Relaxed structures: RhAuCuZn

One point defect at a time was put into RhAuCuZn: Au-on-Cu antisite; Zn vacancy; Rh vacancy. The perfect cell has 32 atoms. Its lattice was held, and the atoms relaxed.

RhAuCuZn (F-43m), relaxed in PBEsol:
{"group": "F-43m", "cell": {"a": 6.016}, "sites": [["Au", "4b", 0, 0, 0.5], ["Cu", "4d", 0.25, 0.25, 0.75], ["Rh", "4a", 0, 0, 0], ["Zn", "4c", 0.25, 0.25, 0.25]]}

RhAuCuZn (F-43m), relaxed in r2SCAN+D3(BJ):
{"group": "F-43m", "cell": {"a": 6.011}, "sites": [["Au", "4b", 0, 0, 0.5], ["Cu", "4d", 0.25, 0.25, 0.75], ["Rh", "4a", 0, 0, 0], ["Zn", "4c", 0.25, 0.25, 0.25]]}

A neutral Au-on-Cu antisite in RhAuCuZn (F-43m), 32-atom cell, relaxed in r2SCAN:
{"group": "F-43m", "cell": {"a": 12.094}, "sites": [["Au", "4d", 0.25, 0.25, 0.75], ["Au", "16e", 0.1206, 0.1206, 0.8794], ["Au", "16e", 0.1257, 0.1257, 0.3743], ["Cu", "4c", 0.25, 0.25, 0.25], ["Cu", "24f", 0, 0, 0.2507], ["Rh", "16e", 0.1213, 0.1213, 0.6213], ["Rh", "16e", 0.1259, 0.1259, 0.1259], ["Zn", "4a", 0, 0, 0], ["Zn", "4b", 0, 0, 0.5], ["Zn", "24g", 0.0008, 0.25, 0.75]]}

A neutral Au-on-Cu antisite in RhAuCuZn (F-43m), 32-atom cell, relaxed in PBEsol:
{"group": "F-43m", "cell": {"a": 12.033}, "sites": [["Au", "4d", 0.25, 0.25, 0.75], ["Au", "16e", 0.1208, 0.1208, 0.8792], ["Au", "16e", 0.1257, 0.1257, 0.3743], ["Cu", "4c", 0.25, 0.25, 0.25], ["Cu", "24f", 0, 0, 0.2506], ["Rh", "16e", 0.1214, 0.1214, 0.6214], ["Rh", "16e", 0.1258, 0.1258, 0.1258], ["Zn", "4a", 0, 0, 0], ["Zn", "4b", 0, 0, 0.5], ["Zn", "24g", 0.0009, 0.25, 0.75]]}

A neutral Au-on-Cu antisite in RhAuCuZn (F-43m), 32-atom cell, relaxed in r2SCAN+D3(BJ):
{"group": "F-43m", "cell": {"a": 12.022}, "sites": [["Au", "4d", 0.25, 0.25, 0.75], ["Au", "16e", 0.1206, 0.1206, 0.8794], ["Au", "16e", 0.1257, 0.1257, 0.3743], ["Cu", "4c", 0.25, 0.25, 0.25], ["Cu", "24f", 0, 0, 0.2507], ["Rh", "16e", 0.1213, 0.1213, 0.6213], ["Rh", "16e", 0.1259, 0.1259, 0.1259], ["Zn", "4a", 0, 0, 0], ["Zn", "4b", 0, 0, 0.5], ["Zn", "24g", 0.0008, 0.25, 0.75]]}

A neutral Zn vacancy in RhAuCuZn (F-43m), 32-atom cell, relaxed in r2SCAN:
{"group": "F-43m", "cell": {"a": 12.094}, "sites": [["Au", "16e", 0.1192, 0.1192, 0.8808], ["Au", "16e", 0.1254, 0.1254, 0.3746], ["Cu", "4c", 0.25, 0.25, 0.25], ["Cu", "4d", 0.25, 0.25, 0.75], ["Cu", "24f", 0, 0, 0.2501], ["Rh", "16e", 0.1243, 0.1243, 0.1243], ["Rh", "16e", 0.1253, 0.1253, 0.6253], ["Zn", "4b", 0, 0, 0.5], ["Zn", "24g", 0.0019, 0.25, 0.75]]}

A neutral Zn vacancy in RhAuCuZn (F-43m), 32-atom cell, relaxed in PBEsol:
{"group": "F-43m", "cell": {"a": 12.033}, "sites": [["Au", "16e", 0.119, 0.119, 0.881], ["Au", "16e", 0.1255, 0.1255, 0.3745], ["Cu", "4c", 0.25, 0.25, 0.25], ["Cu", "4d", 0.25, 0.25, 0.75], ["Cu", "24f", 0, 0, 0.2503], ["Rh", "16e", 0.1241, 0.1241, 0.1241], ["Rh", "16e", 0.1252, 0.1252, 0.6252], ["Zn", "4b", 0, 0, 0.5], ["Zn", "24g", 0.002, 0.25, 0.75]]}

A neutral Zn vacancy in RhAuCuZn (F-43m), 32-atom cell, relaxed in r2SCAN+D3(BJ):
{"group": "F-43m", "cell": {"a": 12.022}, "sites": [["Au", "16e", 0.119, 0.119, 0.881], ["Au", "16e", 0.1255, 0.1255, 0.3745], ["Cu", "4c", 0.25, 0.25, 0.25], ["Cu", "4d", 0.25, 0.25, 0.75], ["Cu", "24f", 0, 0, 0.2503], ["Rh", "16e", 0.1241, 0.1241, 0.1241], ["Rh", "16e", 0.1254, 0.1254, 0.6254], ["Zn", "4b", 0, 0, 0.5], ["Zn", "24g", 0.002, 0.25, 0.75]]}

A neutral Rh vacancy in RhAuCuZn (F-43m), 32-atom cell, relaxed in r2SCAN:
{"group": "F-43m", "cell": {"a": 12.094}, "sites": [["Au", "4c", 0.25, 0.25, 0.25], ["Au", "4d", 0.25, 0.25, 0.75], ["Au", "24f", 0, 0, 0.2508], ["Cu", "16e", 0.122, 0.122, 0.122], ["Cu", "16e", 0.1252, 0.1252, 0.6252], ["Rh", "4b", 0, 0, 0.5], ["Rh", "24g", 0.0001, 0.25, 0.75], ["Zn", "16e", 0.1226, 0.1226, 0.8774], ["Zn", "16e", 0.1253, 0.1253, 0.3747]]}

A neutral Rh vacancy in RhAuCuZn (F-43m), 32-atom cell, relaxed in PBEsol:
{"group": "F-43m", "cell": {"a": 12.033}, "sites": [["Au", "4c", 0.25, 0.25, 0.25], ["Au", "4d", 0.25, 0.25, 0.75], ["Au", "24f", 0, 0, 0.2515], ["Cu", "16e", 0.1217, 0.1217, 0.1217], ["Cu", "16e", 0.1254, 0.1254, 0.6254], ["Rh", "4b", 0, 0, 0.5], ["Rh", "24g", 0.0002, 0.25, 0.75], ["Zn", "16e", 0.1219, 0.1219, 0.8781], ["Zn", "16e", 0.1254, 0.1254, 0.3746]]}

A neutral Rh vacancy in RhAuCuZn (F-43m), 32-atom cell, relaxed in r2SCAN+D3(BJ):
{"group": "F-43m", "cell": {"a": 12.022}, "sites": [["Au", "4c", 0.25, 0.25, 0.25], ["Au", "4d", 0.25, 0.25, 0.75], ["Au", "24f", 0, 0, 0.2509], ["Cu", "16e", 0.1216, 0.1216, 0.1216], ["Cu", "16e", 0.1253, 0.1253, 0.6253], ["Rh", "4b", 0, 0, 0.5], ["Rh", "24g", 0.0001, 0.25, 0.75], ["Zn", "16e", 0.1221, 0.1221, 0.8779], ["Zn", "16e", 0.1253, 0.1253, 0.3747]]}
